Relaxed structures: Sr2Ag2In

Films of Sr2Ag2In were cut with (100) or (101) faces. Each has the bulk's composition, and bare surfaces. Indices refer to the conventional cell of the ordered crystal (P4/mbm). The in-plane lattice was held at the bulk's, and all atoms relaxed.

Sr2Ag2In (P4/mbm), relaxed in PBEsol:
{"group": "P4/mbm", "cell": {"a": 8.046, "c": 4.273}, "sites": [["Ag", "4h", 0.1219, 0.3781, 0.5], ["In", "2b", 0, 0, 0.5], ["Sr", "4g", 0.18, 0.68, 0]]}

The (100) surface of Sr2Ag2In (P4/mbm), 8.1 Å film, relaxed in r2SCAN:
10
Lattice="8.1852 0 0 0 4.3018 0 0 0 19.9351" pbc="T T F"
Ag 0.69 2.151 6.604
Sr 6.315 0 6.662
In 4.44 2.151 8.5
Sr 1.765 0 8.886
Ag 7.253 2.151 8.905
Sr 5.858 0 11.049
Ag 3.16 2.151 11.03
In 0.347 2.151 11.435
Sr 2.222 0 13.273
Ag 4.783 2.151 13.331

The (100) surface of Sr2Ag2In (P4/mbm), 8.1 Å film, relaxed in PBEsol (doubtful: this method may have relaxed the cell to another structure than the given one):
10
Lattice="8.0452 0 0 0 4.2738 0 0 0 19.9351" pbc="T T F"
Sr 6.411 0 6.62
Ag 1.181 2.137 7.03
In 4.045 2.137 8.268
Ag 6.999 2.137 8.811
Sr 1.477 0 9.271
Sr 5.499 0 10.664
Ag 2.976 2.137 11.124
In 0.023 2.137 11.667
Ag 5.204 2.137 12.905
Sr 2.389 0 13.316

The (101) surface of Sr2Ag2In (P4/mbm), 9.4 Å film, relaxed in r2SCAN:
25
Lattice="8.1852 0 0 0 9.2469 0 0 0 21.8852" pbc="T T F"
Sr 5.587 5.499 6.504
Ag 1.56 2.509 7.074
Sr 2.556 8.6 7.732
In 4.253 2.554 7.81
Ag 7.262 3.336 7.85
Ag 2.829 5.167 8.225
Sr 6.728 0.2 8.293
In 0.038 6.111 8.727
Ag 4.915 6.95 9.149
Sr 1.44 2.963 10.113
Sr 5.646 3.977 10.536
Ag 1.093 9.091 10.477
In 4.093 0.592 10.943
Sr 2.539 6.453 11.349
Ag 7.092 1.34 11.408
Sr 6.745 7.468 11.772
Ag 3.27 3.481 12.736
In 8.147 4.32 13.158
Sr 1.458 0.983 13.592
Ag 5.357 5.264 13.66
Ag 0.924 7.095 14.035
In 3.932 7.877 14.076
Sr 5.629 1.831 14.153
Ag 6.626 7.922 14.811
Sr 2.598 4.932 15.381

The (101) surface of Sr2Ag2In (P4/mbm), 9.4 Å film, relaxed in PBEsol:
25
Lattice="8.0452 0 0 0 9.1099 0 0 0 21.8852" pbc="T T F"
Sr 5.467 5.459 6.506
Ag 1.548 2.603 7.09
Sr 2.539 8.518 7.762
In 4.205 2.567 7.864
Ag 7.104 3.336 7.883
Ag 2.751 5.13 8.215
Sr 6.63 0.235 8.341
In 8.043 6.054 8.766
Ag 4.869 6.842 9.154
Sr 1.421 2.91 10.101
Ag 1.066 8.933 10.46
Sr 5.544 3.932 10.574
In 4.023 0.583 10.943
Sr 2.501 6.344 11.311
Ag 6.979 1.343 11.425
Sr 6.624 7.366 11.784
Ag 3.177 3.434 12.731
In 0.003 4.223 13.119
Sr 1.415 0.932 13.544
Ag 5.294 5.146 13.67
Ag 0.941 6.94 14.003
In 3.84 7.709 14.021
Sr 5.506 1.758 14.124
Ag 6.497 7.673 14.795
Sr 2.578 4.817 15.379
